Relaxed structures: Te

The amount of Sb in Te was varied, by putting it in place of one Te atom in cells of 27, 18 and 9 atoms. In each cell the atoms and the lattice relaxed.

Sb substituting for Te in Te (P3221), 3.7% Sb, relaxed in r2SCAN+D3(BJ) (VASP):
27
Lattice="0.0131 7.8915 5.9759 6.8408 -3.9344 5.9759 6.7014 3.8691 -5.8616" pbc="T T T"
Te 6.157 4.851 -3.882
Te 7.888 3.886 -1.882
Te 1.66 2.904 0.041
Te 6.146 2.799 0.084
Te 10.669 2.851 0.148
Te 8.354 6.892 0.158
Te 6.155 4.827 2.038
Te 1.68 4.926 2.009
Te 4.001 8.835 1.97
Te 3.924 0.907 2.102
Te 8.47 0.962 2.064
Te 10.711 4.878 2.094
Sb 8.304 9.046 2.094
Te 5.904 7.964 3.752
Te 10.231 -0.031 4.032
Te 7.935 3.928 4.019
Te 12.487 3.9 4.039
Te 3.388 3.984 4.035
Te 10.145 7.926 4.029
Te 5.733 -0.017 4.053
Te 6.22 2.938 6.03
Te 10.738 2.873 5.996
Te 8.445 6.904 6.014
Te 12.981 6.827 6.069
Te 3.74 6.715 6.296
Te 6.331 4.929 8.01
Te 8.092 3.923 9.965

Sb substituting for Te in Te (P3221), 3.7% Sb, relaxed in rev-vdW-DF2 (VASP):
27
Lattice="0.0379 7.7223 6.0716 6.7067 -3.8283 6.0716 6.6025 3.8119 -5.9616" pbc="T T T"
Te 6.029 4.842 -3.95
Te 7.814 3.85 -1.93
Te 1.629 2.795 0.033
Te 6.047 2.758 0.069
Te 10.485 2.794 0.138
Te 8.229 6.706 0.149
Te 3.895 8.695 2.007
Te 3.864 0.976 2.126
Te 8.31 0.998 2.082
Te 6.068 4.822 2.068
Te 1.653 4.854 2.051
Te 10.514 4.862 2.122
Sb 8.183 8.899 2.122
Te 5.81 7.794 3.845
Te 5.689 -0.007 4.108
Te 10.106 -0.012 4.1
Te 3.4 3.898 4.108
Te 7.86 3.873 4.088
Te 12.32 3.853 4.105
Te 10.059 7.762 4.095
Te 10.54 2.794 6.097
Te 6.094 2.854 6.117
Te 8.303 6.728 6.097
Te 12.74 6.694 6.173
Te 3.724 6.59 6.36
Te 6.169 4.88 8.137
Te 7.967 3.866 10.136

Sb substituting for Te in Te (P3221), 3.7% Sb, relaxed in LDA (CP2K):
27
Lattice="0.0311 7.6036 5.9928 6.6005 -3.7748 5.9928 6.5105 3.7588 -5.8984" pbc="T T T"
Te 5.93 4.795 -3.911
Te 7.726 3.792 -1.921
Te 1.596 2.732 0.029
Te 5.952 2.703 0.055
Te 10.316 2.733 0.121
Te 8.097 6.583 0.139
Te 8.174 0.998 2.041
Te 1.617 4.798 2.027
Te 5.961 4.775 2.034
Te 3.813 8.585 1.981
Te 3.797 0.99 2.087
Te 10.342 4.811 2.082
Sb 8.057 8.768 2.082
Te 5.727 7.672 3.802
Te 5.619 -0.006 4.047
Te 9.974 -0.017 4.04
Te 7.76 3.815 4.028
Te 12.154 3.795 4.042
Te 9.93 7.641 4.024
Te 3.374 3.831 4.059
Te 10.364 2.734 6.014
Te 5.985 2.79 6.033
Te 8.164 6.597 6.002
Te 12.533 6.567 6.084
Te 3.661 6.479 6.259
Te 6.053 4.828 8.028
Te 7.852 3.8 10.007

Sb substituting for Te in Te (P3221), 5.56% Sb, relaxed in r2SCAN+D3(BJ) (VASP):
18
Lattice="6.7032 3.8701 0.1324 0.0041 7.7331 0.0662 0.1724 0.0996 11.7335" pbc="T T T"
Te 1.592 2.893 0.115
Te 6.068 10.558 0.188
Te 3.725 6.621 0.252
Sb 1.59 5.052 2.022
Te 6.147 4.9 2.088
Te 3.905 8.783 2.088
Te 3.46 3.971 3.928
Te 5.867 7.858 3.923
Te 1.287 7.797 3.988
Te 1.704 2.902 5.923
Te 3.979 6.699 6.012
Te 6.216 10.581 6.08
Te 1.749 4.977 7.889
Te 6.25 4.92 7.955
Te 4.048 8.735 7.955
Te 1.365 7.78 9.829
Te 3.568 3.978 9.854
Te 5.845 7.776 9.898

Sb substituting for Te in Te (P3221), 5.56% Sb, relaxed in rev-vdW-DF2 (VASP):
18
Lattice="6.6749 3.8538 0.1274 0.0275 7.66 0.0637 0.164 0.0947 11.8145" pbc="T T T"
Te 1.573 2.815 0.11
Te 3.723 6.552 0.234
Te 6.046 10.437 0.178
Sb 1.583 5.03 2.033
Te 6.091 4.929 2.096
Te 3.868 8.778 2.096
Te 3.505 3.931 3.955
Te 1.343 7.721 4.015
Te 5.869 7.791 3.959
Te 1.684 2.817 5.956
Te 3.934 6.609 6.056
Te 6.191 10.453 6.112
Te 1.729 4.965 7.94
Te 6.199 4.931 8.004
Te 4.006 8.73 8.004
Te 3.612 3.93 9.924
Te 1.421 7.699 9.895
Te 5.879 7.731 9.951

Sb substituting for Te in Te (P3221), 5.56% Sb, relaxed in LDA (CP2K):
18
Lattice="6.6088 3.8156 0.1105 0.0374 7.5663 0.0552 0.1431 0.0826 11.6117" pbc="T T T"
Te 1.546 2.759 0.104
Te 3.675 6.45 0.207
Te 5.992 10.282 0.154
Te 6.014 4.901 2.046
Sb 1.566 4.975 1.991
Te 3.824 8.693 2.046
Te 3.495 3.884 3.877
Te 1.365 7.61 3.937
Te 5.842 7.701 3.885
Te 1.643 2.752 5.848
Te 3.858 6.505 5.939
Te 6.115 10.301 5.983
Te 1.684 4.934 7.796
Te 6.107 4.906 7.852
Te 3.939 8.66 7.852
Te 3.595 3.879 9.745
Te 1.43 7.596 9.72
Te 5.846 7.652 9.764

Sb substituting for Te in Te (P3221), 11.1% Sb, relaxed in r2SCAN+D3(BJ) (VASP):
9
Lattice="-2.3177 -3.9373 -5.8069 -2.3006 3.8419 -5.7516 4.3473 -0.0322 -5.6797" pbc="T T T"
Te 1.065 -0.125 -13.385
Te 1.412 2.741 -11.459
Te -0.887 -1.247 -11.374
Te 1.498 -2.936 -9.552
Te -0.775 0.978 -9.584
Te 1.223 0.027 -7.743
Te -0.726 -1.076 -5.699
Sb -0.736 1.097 -3.851
Te 1.188 -0.001 -1.985

Sb substituting for Te in Te (P3221), 11.1% Sb, relaxed in rev-vdW-DF2 (VASP):
9
Lattice="-2.2559 -3.8757 -5.8426 -2.2613 3.8013 -5.7914 4.3616 -0.0408 -5.7604" pbc="T T T"
Te 1.233 -0.103 -13.521
Te 1.439 2.636 -11.571
Te -0.816 -1.268 -11.492
Te 1.502 -2.811 -9.66
Te -0.746 1.043 -9.663
Te 1.311 0.002 -7.802
Te -0.739 -1.131 -5.741
Sb -0.726 1.14 -3.875
Te 1.281 -0.01 -2.012

Sb substituting for Te in Te (P3221), 11.1% Sb, relaxed in LDA (CP2K):
9
Lattice="-2.2198 -3.8303 -5.7881 -2.2107 3.696 -5.702 4.3304 -0.0578 -5.7099" pbc="T T T"
Te 1.329 -0.168 -13.377
Te -0.794 -1.306 -11.395
Te 1.445 2.498 -11.407
Te 1.447 -2.747 -9.586
Te -0.748 1.015 -9.551
Te 1.388 -0.051 -7.712
Te -0.747 -1.164 -5.666
Sb -0.728 1.12 -3.821
Te 1.338 -0.025 -1.996
